Computed properties of BaSr2LaIn4 (I4/mmm)

BaSr2LaIn4 was built from Sr3LaIn4 (P4/mmm) by replacing 33.3% of the Sr by Ba in an ordered pattern.

We optimised the atoms and lattice with plane-wave r2SCAN in our DFT code, keeping the symmetry. For comparison we relaxed it with the hybrid HSE06 (our DFT code), PBEsol (our DFT code) and the machine-learned potential SevenNet-0.

Computing times, on virtual CPUs of a shared AMD EPYC server
Method | k-points | One run
r2SCAN (our DFT code) | 5×5×5 | 68 s on 2 CPUs
r2SCAN (VASP) | 5×5×5 | not given
PBEsol (our DFT code) | 5×5×5 | 72 s on 1 CPU
HSE06 (our DFT code) | 5×5×5 | 53 s on 16 CPUs
HSEsol (our DFT code) | 5×5×5 | 47 s on 16 CPUs
SevenNet-0 | n/a | under 1 s on 1 CPU
One run is the wall time to compute the 16-atom cell from scratch, at fixed geometry with those k-points, plus any analysis of its bands, orbitals and charges, which differs between methods.

HSE06 tends to make a metal's bands too wide and its moments too large, so a GGA is often nearer to measurement. The density of states is a broadened average over interpolated bands, and can be 20% or more from the value at the Fermi level itself.

Property | r2SCAN | HSE06 | PBEsol | SevenNet-0
Formation energy (eV/atom) | −0.557 | −0.492 | −0.461 | −0.463
Volume per atom (Å³) | 34.15 | 34.32 | 32.52 | 34.29
Bulk modulus (GPa) | n/a | n/a | n/a | 29
Density of states within 0.4 eV of E_F (states/eV per atom) | 0.57 | 0.49 | 0.66 | n/a

It has no band gap in r2SCAN. It has none in HSE06 or HSEsol either.

At 0 K, PBEsol finds a vibration that is very soft or unstable. Its r2SCAN energy of mixing from Sr3LaIn4 and Ba3LaIn4 in the P4/mmm structure is +3 meV/atom.

data_BaSr2LaIn4
_symmetry_space_group_name_H-M 'I4/mmm'
_symmetry_Int_Tables_number 139
_cell_length_a 5.786
_cell_length_b 5.786
_cell_length_c 32.643
_cell_angle_alpha 90
_cell_angle_beta 90
_cell_angle_gamma 90
loop_
_atom_site_label
_atom_site_fract_x
_atom_site_fract_y
_atom_site_fract_z
Sr1 0 0 0.2521
Ba1 0 0 0.1235
Sr2 0 0 0.377
In1 0 0.5 0.1899
In2 0 0.5 0.0555
La1 0 0 0
La2 0 0 0.5